Crystal record: TaCo15Al4 (P4/mmm)

The starting structure is that of TaNi15Al4 (P4/mmm), with Ni replaced by Co.

VASP relaxed the atoms and the lattice in PBE, with PBE PAW potentials (Al, Co, Ta_pv), a 520 eV cutoff, Gaussian smearing of 0.1 eV and 7×7×2 k-points along the computed cell's own vectors. The spins are collinear and spin–orbit coupling is left out, so no moment has an orbital part. An atom's moment is the part within a sphere round it, so the atoms' moments needn't add up to the cell's. In a test, such moments on V to Ni lay typically 0.2 to 0.4 μB from measured ordered moments.

Computing times, on virtual CPUs of a shared Intel Xeon server
Method | k-points | Work | Runs | Total CPU time
PBE (VASP) | 7×7×2 | 1 cell of 20 atoms, relaxed | 7 | 3.5 h
A total includes any relaxation, mostly from another method's geometry, and further runs for band edges, spin states, other properties or references, whose cells and meshes can differ.

The atoms moved far, or the cell changed much in shape, as it relaxed. So its bonds may not be those of the starting structure. The PBE formation energy is against the pure elements, each relaxed by the same method, and has no fitted corrections. In a test on known compounds, such values lay typically 0.05 eV per atom from measured enthalpies, and over 0.18 in one case of ten. It doesn't show whether the crystal is stable against other compounds.

Property | Method and value
Net spin moment of the 20-atom cell | PBE gives 17.31 μB
Formation energy | PBE gives −0.198 eV/atom
Volume | PBE gives 11.54 Å³ per atom

In PBE the state given has parallel spins, and no gap or one of under 0.1 eV. Its spins started with sizes of 2.5 μB on Co. The crystal was relaxed from a start with parallel spins. No other order was tried, so the true one is left open. The relaxation kept the symmetry of the atoms and their starting spins. Any distortions of under 0.02 Å were then averaged out.

The crystal is tetragonal (P4/mmm). Its 20-atom cell in extended XYZ format, in Å:
20
Lattice="3.8508 0 0 0 3.8508 0 0 0 15.5668" pbc="T T T"
Al 0 0 3.221
Al 0 0 6.267
Al 0 0 9.299
Al 0 0 12.346
Co 1.925 1.925 0
Co 1.925 1.925 3.245
Co 1.925 1.925 6.268
Co 1.925 1.925 9.298
Co 1.925 1.925 12.322
Co 1.925 0 1.711
Co 1.925 0 4.749
Co 1.925 0 7.783
Co 1.925 0 10.818
Co 1.925 0 13.855
Co 0 1.925 1.711
Co 0 1.925 4.749
Co 0 1.925 7.783
Co 0 1.925 10.818
Co 0 1.925 13.855
Ta 0 0 0

Spin moments in μB, in the same order of atoms:
PBE: −0.03 −0.03 −0.03 −0.03 1.14 1.69 1.69 1.69 1.69 0.85 1.17 1.18 1.17 0.85 0.85 1.17 1.18 1.17 0.85 −0.30